Relaxed structures: Au2Al

In Au2Al, every Au atom was replaced by Ni, Cu or Pd. Each began in the structure of Au2Al, and the atoms and the lattice relaxed within its symmetry.

Au2Al (Cmc21), relaxed in r2SCAN-L (VASP):
{"group": "Cmc2_1", "cell": {"a": 3.362, "b": 9.016, "c": 6.938}, "sites": [["Al", "4a", 0, 0.3602, 0.1976], ["Au", "4a", 0, 0.066, 0.998], ["Au", "4a", 0, 0.3466, 0.8174]]}

Au2Al (Cmc21), relaxed in HSE06 (our DFT code) (doubtful: it relaxed to a cell whose proportions differ from the given one's by over 8%):
{"group": "Cmc2_1", "cell": {"a": 3.195, "b": 8.973, "c": 7.14}, "sites": [["Al", "4a", 0, 0.3624, 0.1927], ["Au", "4a", 0, 0.0689, 0.001], ["Au", "4a", 0, 0.3473, 0.8193]]}

Au2Al (Cmc21), relaxed in LDA (SIESTA) (doubtful: it relaxed to a cell whose proportions differ from the given one's by over 8%):
{"group": "Cmc2_1", "cell": {"a": 3.163, "b": 8.975, "c": 6.971}, "sites": [["Al", "4a", 0, 0.3617, 0.1936], ["Au", "4a", 0, 0.0687, 0.0001], ["Au", "4a", 0, 0.3477, 0.8192]]}

Ni2Al (Cmc21), relaxed in r2SCAN (our DFT code):
{"group": "Cmc2_1", "cell": {"a": 2.586, "b": 8.119, "c": 6.65}, "sites": [["Al", "4a", 0, 0.3632, 0.1842], ["Ni", "4a", 0, 0.0867, 0.0049], ["Ni", "4a", 0, 0.3623, 0.8239]]}

Ni2Al (Cmc21), relaxed in PBEsol (our DFT code):
{"group": "Cmc2_1", "cell": {"a": 2.586, "b": 8.102, "c": 6.633}, "sites": [["Al", "4a", 0, 0.3625, 0.1844], ["Ni", "4a", 0, 0.0862, 0.005], ["Ni", "4a", 0, 0.3629, 0.8236]]}

Ni2Al (Cmc21), relaxed in r2SCAN-L (VASP):
{"group": "Cmc2_1", "cell": {"a": 2.603, "b": 8.148, "c": 6.672}, "sites": [["Al", "4a", 0, 0.3634, 0.1845], ["Ni", "4a", 0, 0.0857, 0.0047], ["Ni", "4a", 0, 0.3614, 0.8237]]}

Ni2Al (Cmc21), relaxed in HSE06 (our DFT code):
{"group": "Cmc2_1", "cell": {"a": 2.629, "b": 8.085, "c": 6.583}, "sites": [["Al", "4a", 0, 0.3638, 0.185], ["Ni", "4a", 0, 0.0855, 0.0046], ["Ni", "4a", 0, 0.3596, 0.8234]]}

Cu2Al (Cmc21), relaxed in r2SCAN (our DFT code):
{"group": "Cmc2_1", "cell": {"a": 2.666, "b": 8.394, "c": 6.856}, "sites": [["Al", "4a", 0, 0.3621, 0.1859], ["Cu", "4a", 0, 0.0833, 0.0041], ["Cu", "4a", 0, 0.3624, 0.8231]]}

Cu2Al (Cmc21), relaxed in PBEsol (our DFT code):
{"group": "Cmc2_1", "cell": {"a": 2.679, "b": 8.371, "c": 6.792}, "sites": [["Al", "4a", 0, 0.3602, 0.1863], ["Cu", "4a", 0, 0.0827, 0.0042], ["Cu", "4a", 0, 0.3638, 0.8225]]}

Cu2Al (Cmc21), relaxed in r2SCAN-L (VASP):
{"group": "Cmc2_1", "cell": {"a": 2.7, "b": 8.43, "c": 6.855}, "sites": [["Al", "4a", 0, 0.3619, 0.1867], ["Cu", "4a", 0, 0.0821, 0.0037], ["Cu", "4a", 0, 0.3618, 0.8226]]}

Cu2Al (Cmc21), relaxed in HSE06 (our DFT code):
{"group": "Cmc2_1", "cell": {"a": 2.693, "b": 8.458, "c": 6.952}, "sites": [["Al", "4a", 0, 0.3632, 0.1855], ["Cu", "4a", 0, 0.0835, 0.0038], ["Cu", "4a", 0, 0.3618, 0.8236]]}

Cu2Al (Cmc21), relaxed in LDA (SIESTA):
{"group": "Cmc2_1", "cell": {"a": 2.627, "b": 8.288, "c": 6.761}, "sites": [["Al", "4a", 0, 0.3603, 0.1856], ["Cu", "4a", 0, 0.0837, 0.0044], ["Cu", "4a", 0, 0.3646, 0.8231]]}

Pd2Al (Cmc21), relaxed in r2SCAN (our DFT code):
{"group": "Cmc2_1", "cell": {"a": 2.886, "b": 9.397, "c": 6.626}, "sites": [["Al", "4a", 0, 0.3756, 0.1924], ["Pd", "4a", 0, 0.0583, 0.0006], ["Pd", "4a", 0, 0.3275, 0.82]]}

Pd2Al (Cmc21), relaxed in PBEsol (our DFT code):
{"group": "Cmc2_1", "cell": {"a": 2.857, "b": 9.095, "c": 6.79}, "sites": [["Al", "4a", 0, 0.3737, 0.1901], ["Pd", "4a", 0, 0.0658, 0.0014], ["Pd", "4a", 0, 0.3359, 0.8216]]}

Pd2Al (Cmc21), relaxed in r2SCAN-L (VASP):
{"group": "Cmc2_1", "cell": {"a": 2.904, "b": 9.518, "c": 6.616}, "sites": [["Al", "4a", 0, 0.3759, 0.1932], ["Pd", "4a", 0, 0.056, 0.0002], ["Pd", "4a", 0, 0.3254, 0.8196]]}

Pd2Al (Cmc21), relaxed in LDA (SIESTA):
{"group": "Cmc2_1", "cell": {"a": 2.822, "b": 8.937, "c": 6.804}, "sites": [["Al", "4a", 0, 0.3722, 0.1885], ["Pd", "4a", 0, 0.0695, 0.0022], ["Pd", "4a", 0, 0.3395, 0.8224]]}

Pd2Al (Cmc21), held on the lattice of Au2Al, relaxed in r2SCAN (our DFT code):
{"group": "Cmc2_1", "cell": {"a": 3.376, "b": 8.893, "c": 6.885}, "sites": [["Al", "4a", 0, 0.3756, 0.1961], ["Pd", "4a", 0, 0.0474, 0.0089], ["Pd", "4a", 0, 0.3278, 0.808]]}

Pd2Al (Cmc21), held on the lattice of Au2Al, relaxed in PBEsol (our DFT code):
{"group": "Cmc2_1", "cell": {"a": 3.323, "b": 8.873, "c": 6.875}, "sites": [["Al", "4a", 0, 0.3733, 0.1953], ["Pd", "4a", 0, 0.053, 0.0073], ["Pd", "4a", 0, 0.3335, 0.8104]]}

Pd2Al (Cmc21), held on the lattice of Au2Al, relaxed in r2SCAN-L (VASP):
{"group": "Cmc2_1", "cell": {"a": 3.362, "b": 9.014, "c": 6.94}, "sites": [["Al", "4a", 0, 0.3773, 0.1974], ["Pd", "4a", 0, 0.0465, 0.0074], ["Pd", "4a", 0, 0.3261, 0.8082]]}

Pd2Al (Cmc21), held on the lattice of Au2Al, relaxed in HSE06 (our DFT code) (doubtful: it relaxed to a cell whose proportions differ from the given one's by over 8%):
{"group": "Cmc2_1", "cell": {"a": 3.2, "b": 8.968, "c": 7.136}, "sites": [["Al", "4a", 0, 0.3789, 0.194], ["Pd", "4a", 0, 0.0513, 0.0084], ["Pd", "4a", 0, 0.327, 0.8106]]}

Pd2Al (Cmc21), held on the lattice of Au2Al, relaxed in LDA (SIESTA):
{"group": "Cmc2_1", "cell": {"a": 3.165, "b": 8.974, "c": 6.968}, "sites": [["Al", "4a", 0, 0.3719, 0.1929], ["Pd", "4a", 0, 0.0613, 0.0051], ["Pd", "4a", 0, 0.3388, 0.815]]}
